Relaxed structures: Pd7BiAs2

In Pd7BiAs2, one Pd atom in 21 (4-fold site) was replaced by Ag or Au. All runs used one cell of 30 atoms, in which the atoms and the lattice relaxed.

Pd7BiAs2 (Fmmm), relaxed in r2SCAN:
{"group": "Fmmm", "cell": {"a": 5.664, "b": 5.999, "c": 20.027}, "sites": [["As", "8i", 0, 0, 0.1739], ["Bi", "4b", 0, 0, 0.5], ["Pd", "4a", 0, 0, 0], ["Pd", "8f", 0.25, 0.25, 0.25], ["Pd", "16j", 0.25, 0.25, 0.1051]]}

Ag substituting for Pd (4-fold site) in Pd7BiAs2 (Fmmm), 1 in 21, relaxed in r2SCAN:
{"group": "F222", "cell": {"a": 5.862, "b": 17.635, "c": 19.918}, "sites": [["Ag", "4b", 0, 0, 0.5], ["As", "8h", 0.25, 0.25, 0.5753], ["As", "16k", 0.2405, 0.086, 0.0789], ["Bi", "4c", 0.25, 0.25, 0.25], ["Bi", "8i", 0.25, 0.0829, 0.75], ["Pd", "4a", 0, 0, 0], ["Pd", "4d", 0.25, 0.25, 0.75], ["Pd", "8f", 0, 0.1663, 0.5], ["Pd", "8f", 0, 0.1669, 0], ["Pd", "8g", 0, 0, 0.1461], ["Pd", "8g", 0, 0, 0.3557], ["Pd", "8i", 0.25, 0.0836, 0.25], ["Pd", "16k", 0.0007, 0.1666, 0.645], ["Pd", "16k", 0.0042, 0.1684, 0.8536]]}

Ag substituting for Pd (4-fold site) in Pd7BiAs2 (Fmmm), 1 in 21, relaxed in PBEsol:
{"group": "F222", "cell": {"a": 5.662, "b": 17.971, "c": 19.764}, "sites": [["Ag", "4a", 0, 0, 0], ["As", "8h", 0.25, 0.25, 0.0751], ["As", "16k", 0.2412, 0.0857, 0.5783], ["Bi", "4d", 0.25, 0.25, 0.75], ["Bi", "8i", 0.25, 0.083, 0.25], ["Pd", "4b", 0, 0, 0.5], ["Pd", "4c", 0.25, 0.25, 0.25], ["Pd", "8f", 0, 0.1664, 0], ["Pd", "8f", 0, 0.1669, 0.5], ["Pd", "8g", 0, 0, 0.1443], ["Pd", "8g", 0, 0, 0.3543], ["Pd", "8i", 0.25, 0.0833, 0.75], ["Pd", "16k", 0.0004, 0.1668, 0.1452], ["Pd", "16k", 0.0025, 0.1686, 0.3537]]}

Au substituting for Pd (4-fold site) in Pd7BiAs2 (Fmmm), 1 in 21, relaxed in r2SCAN:
{"group": "F222", "cell": {"a": 5.698, "b": 18.159, "c": 19.918}, "sites": [["As", "8h", 0.25, 0.25, 0.0759], ["As", "16k", 0.2409, 0.086, 0.5784], ["Au", "4a", 0, 0, 0], ["Bi", "4d", 0.25, 0.25, 0.75], ["Bi", "8i", 0.25, 0.0827, 0.25], ["Pd", "4b", 0, 0, 0.5], ["Pd", "4c", 0.25, 0.25, 0.25], ["Pd", "8f", 0, 0.1672, 0.5], ["Pd", "8f", 0, 0.1677, 0], ["Pd", "8g", 0, 0, 0.1436], ["Pd", "8g", 0, 0, 0.3544], ["Pd", "8i", 0.25, 0.0829, 0.75], ["Pd", "16k", 0.0025, 0.1673, 0.8547], ["Pd", "16k", 0.0051, 0.1682, 0.3533]]}

Au substituting for Pd (4-fold site) in Pd7BiAs2 (Fmmm), 1 in 21, relaxed in PBEsol:
{"group": "F222", "cell": {"a": 5.644, "b": 18.044, "c": 19.762}, "sites": [["As", "8h", 0.25, 0.25, 0.5756], ["As", "16k", 0.241, 0.086, 0.0781], ["Au", "4b", 0, 0, 0.5], ["Bi", "4c", 0.25, 0.25, 0.25], ["Bi", "8i", 0.25, 0.0828, 0.75], ["Pd", "4a", 0, 0, 0], ["Pd", "4d", 0.25, 0.25, 0.75], ["Pd", "8f", 0, 0.1673, 0], ["Pd", "8f", 0, 0.1673, 0.5], ["Pd", "8g", 0, 0, 0.1455], ["Pd", "8g", 0, 0, 0.3563], ["Pd", "8i", 0.25, 0.0829, 0.25], ["Pd", "16k", 0.0019, 0.1672, 0.3547], ["Pd", "16k", 0.0046, 0.1683, 0.8533]]}
